Hexagonal Ni6BAs2 from first principles

Ni6BAs2 was modelled from Ni6BSi2 (P-62m) by replacing Si by As.

We optimised the atoms and lattice with plane-wave PBEsol in GPAW, keeping the symmetry. For comparison we relaxed it with the machine-learned potential MACE-MPA-0.

Computing times, on virtual CPUs of a shared server
Method | k-points | One run
PBEsol (GPAW) | 7×7×12 | 3.7 min on 8 CPUs
MACE-MPA-0 | n/a | under 1 s on 1 CPU
One run is the wall time to compute the 9-atom cell from scratch, at fixed geometry with those k-points, plus any analysis of its bands, orbitals and charges, which differs between methods.

The density of states is a broadened average over interpolated bands, and can be 20% or more from the value at the Fermi level itself. The properties listed below are for a state with no moment on Ni.

The crystal is hexagonal (P-62m). Its primitive cell in POSCAR format:
Ni6BAs2
1.0
0 3.0074 -5.209
0 3.0074 5.209
3.0822 0 0
B As Ni
1 2 6
Direct
0 0 0.5
0.3333 0.6667 0
0.6667 0.3333 0
0.7593 0.7593 0
0 0.2407 0
0.3788 0.3788 0.5
0 0.6212 0.5
0.2407 0 0
0.6212 0 0.5

At 0 K, local-orbital LDA in the program CP2K finds no imaginary vibration at the zone centre.

Property | Method and value
Formation energy (eV/atom) | PBEsol gives −0.327, MACE-MPA-0 gives −0.261
Volume per atom (Å³) | PBEsol gives 10.73, MACE-MPA-0 gives 11.11
Bulk modulus (GPa) | MACE-MPA-0 gives 180
Density of states at E_F (states/eV per atom) | PBEsol gives 0.26
Highest phonon at Γ (cm⁻¹) | MACE-MPA-0 gives 437

It has no band gap in PBEsol, and the states at the Fermi level are mainly Ni d.